Relaxed structures: BaSr2CaSe4

A uniaxial stress strained BaSr2CaSe4 along [100]. Positive strain is tensile. Indices refer to the conventional cell of the ordered crystal (P2/m). The atoms and the rest of the lattice relaxed, so that the only stress is the imposed one.

BaSr2CaSe4 (P2/m), relaxed in AM05 (Quantum ESPRESSO):
{"group": "P2/m", "cell": {"a": 7.654, "b": 4.42, "c": 7.661, "beta": 109.43}, "sites": [["Ba", "1a", 0, 0, 0], ["Ca", "1f", 0, 0.5, 0.5], ["Se", "2m", 0.2465, 0, 0.7373], ["Se", "2n", 0.2552, 0.5, 0.264], ["Sr", "1e", 0.5, 0.5, 0], ["Sr", "1g", 0.5, 0, 0.5]]}

BaSr2CaSe4 (P2/m), relaxed in mBEEF (VASP):
{"group": "P2/m", "cell": {"a": 7.752, "b": 4.48, "c": 7.76, "beta": 109.46}, "sites": [["Ba", "1a", 0, 0, 0], ["Ca", "1f", 0, 0.5, 0.5], ["Se", "2m", 0.2464, 0, 0.738], ["Se", "2n", 0.2546, 0.5, 0.2628], ["Sr", "1e", 0.5, 0.5, 0], ["Sr", "1g", 0.5, 0, 0.5]]}

BaSr2CaSe4 (P2/m), relaxed in rev-vdW-DF2 (CP2K):
{"group": "P2/m", "cell": {"a": 7.725, "b": 4.461, "c": 7.731, "beta": 109.44}, "sites": [["Ba", "1a", 0, 0, 0], ["Ca", "1f", 0, 0.5, 0.5], ["Se", "2m", 0.2467, 0, 0.7366], ["Se", "2n", 0.2559, 0.5, 0.2648], ["Sr", "1e", 0.5, 0.5, 0], ["Sr", "1g", 0.5, 0, 0.5]]}

BaSr2CaSe4 (P2/m), -1% uniaxial strain along [100], relaxed in HSE06 (our DFT code):
{"group": "P2/m", "cell": {"a": 7.629, "b": 4.46, "c": 7.734, "beta": 109.37}, "sites": [["Ba", "1a", 0, 0, 0], ["Ca", "1f", 0, 0.5, 0.5], ["Se", "2m", 0.2467, 0, 0.7378], ["Se", "2n", 0.2546, 0.5, 0.2635], ["Sr", "1e", 0.5, 0.5, 0], ["Sr", "1g", 0.5, 0, 0.5]]}

BaSr2CaSe4 (P2/m), -1% uniaxial strain along [100], relaxed in PBEsol (our DFT code):
{"group": "P2/m", "cell": {"a": 7.537, "b": 4.406, "c": 7.644, "beta": 109.39}, "sites": [["Ba", "1a", 0, 0, 0], ["Ca", "1f", 0, 0.5, 0.5], ["Se", "2m", 0.2464, 0, 0.7374], ["Se", "2n", 0.2545, 0.5, 0.2638], ["Sr", "1e", 0.5, 0.5, 0], ["Sr", "1g", 0.5, 0, 0.5]]}

BaSr2CaSe4 (P2/m), -1% uniaxial strain along [100], relaxed in r2SCAN (our DFT code):
{"group": "P2/m", "cell": {"a": 7.633, "b": 4.462, "c": 7.741, "beta": 109.37}, "sites": [["Ba", "1a", 0, 0, 0], ["Ca", "1f", 0, 0.5, 0.5], ["Se", "2m", 0.2466, 0, 0.7374], ["Se", "2n", 0.2547, 0.5, 0.264], ["Sr", "1e", 0.5, 0.5, 0], ["Sr", "1g", 0.5, 0, 0.5]]}

BaSr2CaSe4 (P2/m), -1% uniaxial strain along [100], relaxed in AM05 (Quantum ESPRESSO):
{"group": "P2/m", "cell": {"a": 7.578, "b": 4.43, "c": 7.684, "beta": 109.38}, "sites": [["Ba", "1a", 0, 0, 0], ["Ca", "1f", 0, 0.5, 0.5], ["Se", "2m", 0.2467, 0, 0.7374], ["Se", "2n", 0.2549, 0.5, 0.2641], ["Sr", "1e", 0.5, 0.5, 0], ["Sr", "1g", 0.5, 0, 0.5]]}

BaSr2CaSe4 (P2/m), -1% uniaxial strain along [100], relaxed in mBEEF (VASP):
{"group": "P2/m", "cell": {"a": 7.674, "b": 4.489, "c": 7.778, "beta": 109.36}, "sites": [["Ba", "1a", 0, 0, 0], ["Ca", "1f", 0, 0.5, 0.5], ["Se", "2m", 0.2466, 0, 0.7381], ["Se", "2n", 0.2543, 0.5, 0.2629], ["Sr", "1e", 0.5, 0.5, 0], ["Sr", "1g", 0.5, 0, 0.5]]}

BaSr2CaSe4 (P2/m), -2% uniaxial strain along [100], relaxed in HSE06 (our DFT code):
{"group": "P2/m", "cell": {"a": 7.552, "b": 4.471, "c": 7.757, "beta": 109.34}, "sites": [["Ba", "1a", 0, 0, 0], ["Ca", "1f", 0, 0.5, 0.5], ["Se", "2m", 0.247, 0, 0.7379], ["Se", "2n", 0.2542, 0.5, 0.2636], ["Sr", "1e", 0.5, 0.5, 0], ["Sr", "1g", 0.5, 0, 0.5]]}

BaSr2CaSe4 (P2/m), -2% uniaxial strain along [100], relaxed in PBEsol (our DFT code):
{"group": "P2/m", "cell": {"a": 7.461, "b": 4.417, "c": 7.669, "beta": 109.39}, "sites": [["Ba", "1a", 0, 0, 0], ["Ca", "1f", 0, 0.5, 0.5], ["Se", "2m", 0.2465, 0, 0.7375], ["Se", "2n", 0.2542, 0.5, 0.2639], ["Sr", "1e", 0.5, 0.5, 0], ["Sr", "1g", 0.5, 0, 0.5]]}

BaSr2CaSe4 (P2/m), -2% uniaxial strain along [100], relaxed in r2SCAN (our DFT code):
{"group": "P2/m", "cell": {"a": 7.556, "b": 4.473, "c": 7.764, "beta": 109.35}, "sites": [["Ba", "1a", 0, 0, 0], ["Ca", "1f", 0, 0.5, 0.5], ["Se", "2m", 0.2469, 0, 0.7375], ["Se", "2n", 0.2544, 0.5, 0.2642], ["Sr", "1e", 0.5, 0.5, 0], ["Sr", "1g", 0.5, 0, 0.5]]}

BaSr2CaSe4 (P2/m), -2% uniaxial strain along [100], relaxed in AM05 (Quantum ESPRESSO):
{"group": "P2/m", "cell": {"a": 7.501, "b": 4.441, "c": 7.707, "beta": 109.36}, "sites": [["Ba", "1a", 0, 0, 0], ["Ca", "1f", 0, 0.5, 0.5], ["Se", "2m", 0.2469, 0, 0.7375], ["Se", "2n", 0.2546, 0.5, 0.2642], ["Sr", "1e", 0.5, 0.5, 0], ["Sr", "1g", 0.5, 0, 0.5]]}

BaSr2CaSe4 (P2/m), -2% uniaxial strain along [100], relaxed in mBEEF (VASP):
{"group": "P2/m", "cell": {"a": 7.597, "b": 4.498, "c": 7.797, "beta": 109.27}, "sites": [["Ba", "1a", 0, 0, 0], ["Ca", "1f", 0, 0.5, 0.5], ["Se", "2m", 0.2469, 0, 0.7382], ["Se", "2n", 0.254, 0.5, 0.263], ["Sr", "1e", 0.5, 0.5, 0], ["Sr", "1g", 0.5, 0, 0.5]]}

BaSr2CaSe4 (P2/m), -3% uniaxial strain along [100], relaxed in HSE06 (our DFT code):
{"group": "P2/m", "cell": {"a": 7.475, "b": 4.483, "c": 7.781, "beta": 109.34}, "sites": [["Ba", "1a", 0, 0, 0], ["Ca", "1f", 0, 0.5, 0.5], ["Se", "2m", 0.2472, 0, 0.738], ["Se", "2n", 0.254, 0.5, 0.2637], ["Sr", "1e", 0.5, 0.5, 0], ["Sr", "1g", 0.5, 0, 0.5]]}

BaSr2CaSe4 (P2/m), -3% uniaxial strain along [100], relaxed in PBEsol (our DFT code):
{"group": "P2/m", "cell": {"a": 7.385, "b": 4.429, "c": 7.695, "beta": 109.41}, "sites": [["Ba", "1a", 0, 0, 0], ["Ca", "1f", 0, 0.5, 0.5], ["Se", "2m", 0.2467, 0, 0.7376], ["Se", "2n", 0.2539, 0.5, 0.2639], ["Sr", "1e", 0.5, 0.5, 0], ["Sr", "1g", 0.5, 0, 0.5]]}

BaSr2CaSe4 (P2/m), -3% uniaxial strain along [100], relaxed in r2SCAN (our DFT code):
{"group": "P2/m", "cell": {"a": 7.479, "b": 4.485, "c": 7.788, "beta": 109.35}, "sites": [["Ba", "1a", 0, 0, 0], ["Ca", "1f", 0, 0.5, 0.5], ["Se", "2m", 0.2471, 0, 0.7376], ["Se", "2n", 0.2541, 0.5, 0.2642], ["Sr", "1e", 0.5, 0.5, 0], ["Sr", "1g", 0.5, 0, 0.5]]}

BaSr2CaSe4 (P2/m), -3% uniaxial strain along [100], relaxed in AM05 (Quantum ESPRESSO):
{"group": "P2/m", "cell": {"a": 7.425, "b": 4.453, "c": 7.732, "beta": 109.38}, "sites": [["Ba", "1a", 0, 0, 0], ["Ca", "1f", 0, 0.5, 0.5], ["Se", "2m", 0.2471, 0, 0.7376], ["Se", "2n", 0.2543, 0.5, 0.2643], ["Sr", "1e", 0.5, 0.5, 0], ["Sr", "1g", 0.5, 0, 0.5]]}

BaSr2CaSe4 (P2/m), -3% uniaxial strain along [100], relaxed in mBEEF (VASP):
{"group": "P2/m", "cell": {"a": 7.519, "b": 4.51, "c": 7.821, "beta": 109.27}, "sites": [["Ba", "1a", 0, 0, 0], ["Ca", "1f", 0, 0.5, 0.5], ["Se", "2m", 0.2471, 0, 0.7383], ["Se", "2n", 0.2537, 0.5, 0.2631], ["Sr", "1e", 0.5, 0.5, 0], ["Sr", "1g", 0.5, 0, 0.5]]}

BaSr2CaSe4 (P2/m), -3% uniaxial strain along [100], relaxed in rev-vdW-DF2 (CP2K):
{"group": "P2/m", "cell": {"a": 7.493, "b": 4.493, "c": 7.802, "beta": 109.4}, "sites": [["Ba", "1a", 0, 0, 0], ["Ca", "1f", 0, 0.5, 0.5], ["Se", "2m", 0.2473, 0, 0.7369], ["Se", "2n", 0.255, 0.5, 0.2651], ["Sr", "1e", 0.5, 0.5, 0], ["Sr", "1g", 0.5, 0, 0.5]]}

BaSr2CaSe4 (P2/m), -3% uniaxial strain along [100], other dimensions held, relaxed in HSE06 (our DFT code):
{"group": "P2/m", "cell": {"a": 7.475, "b": 4.45, "c": 7.688, "beta": 108.89}, "sites": [["Ba", "1a", 0, 0, 0], ["Ca", "1f", 0, 0.5, 0.5], ["Se", "2m", 0.247, 0, 0.7378], ["Se", "2n", 0.2542, 0.5, 0.2638], ["Sr", "1e", 0.5, 0.5, 0], ["Sr", "1g", 0.5, 0, 0.5]]}

BaSr2CaSe4 (P2/m), -3% uniaxial strain along [100], other dimensions held, relaxed in PBEsol (our DFT code):
{"group": "P2/m", "cell": {"a": 7.385, "b": 4.396, "c": 7.595, "beta": 108.89}, "sites": [["Ba", "1a", 0, 0, 0], ["Ca", "1f", 0, 0.5, 0.5], ["Se", "2m", 0.2466, 0, 0.7373], ["Se", "2n", 0.2541, 0.5, 0.2641], ["Sr", "1e", 0.5, 0.5, 0], ["Sr", "1g", 0.5, 0, 0.5]]}

BaSr2CaSe4 (P2/m), -3% uniaxial strain along [100], other dimensions held, relaxed in r2SCAN (our DFT code):
{"group": "P2/m", "cell": {"a": 7.479, "b": 4.452, "c": 7.694, "beta": 108.88}, "sites": [["Ba", "1a", 0, 0, 0], ["Ca", "1f", 0, 0.5, 0.5], ["Se", "2m", 0.2469, 0, 0.7373], ["Se", "2n", 0.2543, 0.5, 0.2644], ["Sr", "1e", 0.5, 0.5, 0], ["Sr", "1g", 0.5, 0, 0.5]]}

BaSr2CaSe4 (P2/m), -3% uniaxial strain along [100], other dimensions held, relaxed in AM05 (Quantum ESPRESSO):
{"group": "P2/m", "cell": {"a": 7.424, "b": 4.42, "c": 7.636, "beta": 108.89}, "sites": [["Ba", "1a", 0, 0, 0], ["Ca", "1f", 0, 0.5, 0.5], ["Se", "2m", 0.247, 0, 0.7373], ["Se", "2n", 0.2545, 0.5, 0.2645], ["Sr", "1e", 0.5, 0.5, 0], ["Sr", "1g", 0.5, 0, 0.5]]}

BaSr2CaSe4 (P2/m), -3% uniaxial strain along [100], other dimensions held, relaxed in mBEEF (VASP):
{"group": "P2/m", "cell": {"a": 7.519, "b": 4.48, "c": 7.734, "beta": 108.92}, "sites": [["Ba", "1a", 0, 0, 0], ["Ca", "1f", 0, 0.5, 0.5], ["Se", "2m", 0.2469, 0, 0.7381], ["Se", "2n", 0.254, 0.5, 0.2631], ["Sr", "1e", 0.5, 0.5, 0], ["Sr", "1g", 0.5, 0, 0.5]]}
